Tetragonal SrZrO2I2 from first principles

The starting structure is that of LaOI (P4/nmm), with La replaced by equal parts of Sr and Zr in one ordered arrangement.

Structure relaxed by PBE+D3(BJ) in the program VASP. Also run on that structure: G0W0@PBE (VASP). Relaxed separately: the machine-learned potential SevenNet-0+D3(BJ).

Computing times, on virtual CPUs of a shared server
Method | k-points | One run
PBE+D3(BJ) (VASP) | 7×7×3 | not given
r2SCAN (Quantum ESPRESSO) | 7×7×3 | 6.5 min on 2 CPUs
HSE06@PBE (GPAW) | 4×4×2 | not given
G0W0@PBE (VASP) | 3×3×1 | not given
SevenNet-0+D3(BJ) | n/a | under 1 s on 1 CPU
One run is the wall time to compute the 6-atom cell from scratch, at fixed geometry with those k-points, plus any analysis of its bands, orbitals and charges, which differs between methods.

A machine-learned potential finds that this structure, once disturbed, distorts and gains at least 54 meV per atom. The G0W0@PBE k-mesh misses a band edge, which was reached by a step of 0.70 eV along the PBE+D3(BJ) bands. Spin-orbit coupling is left out of the properties listed below, though the crystal holds I. The formation energy's elemental references include the I2 molecule.

The crystal is tetragonal (P4mm). Its primitive cell in extended XYZ format, in Å:
6
Lattice="3.8515 0 0 0 3.8515 0 0 0 9.36" pbc="T T T"
O 0 1.926 0.238
O 1.926 0 0.238
Sr 0 0 8.009
Zr 1.926 1.926 1.044
I 1.926 1.926 6.164
I 0 0 3.027

Band gap (eV): PBE+D3(BJ) gives 1.14, G0W0@PBE gives 2.79
Formation energy (eV/atom): PBE+D3(BJ) gives −2.559, SevenNet-0+D3(BJ) gives −2.582
Volume per atom (Å³): PBE+D3(BJ) gives 23.14, SevenNet-0+D3(BJ) gives 22.63
Bulk modulus (GPa): SevenNet-0+D3(BJ) gives 38
Harmonic-mean electron mass (m_e): PBE+D3(BJ) gives 0.718

In PBE+D3(BJ) the gap is indirect; the valence edge is mainly I p; the conduction edge is mainly Zr d.

At 0 K, PBE+D3(BJ) finds it unstable, with imaginary vibration at the zone centre (down to 33i cm⁻¹).